Crystal record: CuRh2N2Cl2 (R3m)

The starting structure is that of CuRh2S4 (Fd-3m), with S replaced by equal parts of N and Cl in one ordered arrangement.

Structure relaxed by PBEsol in the program VASP. Relaxed separately: the machine-learned potential PET-OMAD-S.

Computing times, on virtual CPUs of a shared server
Method | k-points | One run
PBEsol (VASP) | 6×6×6 | 2.8 min on 6 CPUs
PET-OMAD-S | n/a | under 1 s on 1 CPU
One run is the wall time to compute the 14-atom cell from scratch, at fixed geometry with those k-points, plus any analysis of its bands, orbitals and charges, which differs between methods.

The density of states is a broadened average over interpolated bands, and can be 20% or more from the value at the Fermi level itself.

The crystal is trigonal (R3m). Its primitive cell in extended XYZ format, in Å:
14
Lattice="-4.9934 3.3639 3.102 -0.8018 6.7253 0 -4.9934 3.3639 -3.102" pbc="T T T"
N -6.487 6.81 1.387
N -4.614 8.312 0
N -9.286 11.579 0
N -6.487 6.81 -1.387
Cl -6.997 10.139 1.531
Cl -3.945 4.92 0
Cl -9.067 8.48 0
Cl -6.997 10.139 -1.531
Cu -10.422 12.996 0
Cu -2.449 3.054 0
Rh -4.529 7.012 -1.478
Rh -4.529 7.012 1.478
Rh -6.668 8.315 0
Rh -6.527 5.41 0

At 0 K, PET-OMAD-S finds no imaginary vibration at the zone centre. In PBEsol it is unstable against its elements.

Property | Method and value
Formation energy (eV/atom) | PBEsol gives 0.084, PET-OMAD-S gives 0.097
Volume per atom (Å³) | PBEsol gives 13.69, PET-OMAD-S gives 13.74
Bulk modulus (GPa) | PET-OMAD-S gives 120
Density of states within 0.4 eV of E_F (states/eV per atom) | PBEsol gives 0.43

It has no band gap in PBEsol, and the states at the Fermi level are mainly Rh d and N p.